SnBi2Se3 (Immm)

The starting structure is that of BiSe (Fm-3m), with 1/3 of the Bi replaced by Sn in one ordered arrangement.

PBE: plane-wave DFT (VASP), gave the structure

Computing times, on virtual CPUs of a shared server
Method | k-points | One run
PBE (VASP) | 9×9×9 | 2.3 min on 2 CPUs
SCAN (VASP) | 9×9×9 | 4.4 min on 2 CPUs
One run is the wall time to compute the 6-atom cell from scratch, at fixed geometry with those k-points, plus any analysis of its bands, orbitals and charges, which differs between methods.

A machine-learned potential finds that this structure, once disturbed, distorts and gains at least 9 meV per atom. The density of states is a broadened average over interpolated bands, and can be 20% or more from the value at the Fermi level itself.

data_SnBi2Se3
_symmetry_space_group_name_H-M 'Immm'
_symmetry_Int_Tables_number 71
_cell_length_a 4.695
_cell_length_b 6.115
_cell_length_c 11.859
_cell_angle_alpha 90
_cell_angle_beta 90
_cell_angle_gamma 90
loop_
_atom_site_label
_atom_site_fract_x
_atom_site_fract_y
_atom_site_fract_z
Se1 0 0.5 0.1687
Se2 0.5 0 0
Sn1 0 0 0.5
Bi1 0 0 0.1657

Formation energy (eV/atom): PBE gives −0.246
Volume per atom (Å³): PBE gives 28.37
Density of states within 0.4 eV of E_F (states/eV per atom): PBE gives 0.47

It has no band gap in PBE. The machine-learned potential MACE-MPA-0 has no result, as it relaxes the crystal to another structure.